Computed properties of TaNb7C8 (P2/m)

This crystal was derived from TaNb7N8 (P2/m; itself made from NbN by substitution) by replacing N by C.

How was it computed?
We optimised the atoms and lattice with plane-wave PBEsol in VASP, keeping the symmetry. For comparison we relaxed it with the machine-learned potential MACE-MPA-0.

Computing times, on virtual CPUs of a shared server
Method | k-points | One run
PBEsol (VASP) | 6×10×3 | 2.9 min on 8 CPUs
MACE-MPA-0 | n/a | under 1 s on 1 CPU
One run is the wall time to compute the 16-atom cell from scratch, at fixed geometry with those k-points, plus any analysis of its bands, orbitals and charges, which differs between methods.

The density of states is a broadened average over interpolated bands, and can be 20% or more from the value at the Fermi level itself. The formation energy's elemental references include diamond-cubic C.

Where are the atoms?
The crystal is monoclinic (P2/m). Its primitive cell in fractional coordinates:
a, b, c = 5.45, 3.142, 10.432 Å; α, β, γ = 90°, 99.98°, 90°
C 0.8749 0 0.625
C 0.6249 0.5 0.3751
C 0.3762 0 0.124
C 0.1267 0.5 0.8754
C 0.3751 0.5 0.6249
C 0.1251 0 0.375
C 0.8733 0.5 0.1246
C 0.6238 0 0.876
Nb 0.5 0 0.5
Nb 0.2495 0.5 0.2497
Nb 0 0 0
Nb 0.7505 0.5 0.7503
Nb 0 0.5 0.5
Nb 0.7505 0 0.2506
Nb 0.2495 0 0.7494
Ta 0.5 0.5 0

What does the calculation predict?
Property | Method and value
Formation energy (eV/atom) | PBEsol gives −0.648, MACE-MPA-0 gives −0.562
Volume per atom (Å³) | PBEsol gives 11.00, MACE-MPA-0 gives 11.39
Bulk modulus (GPa) | MACE-MPA-0 gives 341
Density of states within 0.4 eV of E_F (states/eV per atom) | PBEsol gives 0.35

It has no band gap in PBEsol, and the states at the Fermi level are mainly Nb d.

What is known of its stability?
At 0 K, MACE-MPA-0 finds no imaginary vibration in a supercell of 32 atoms.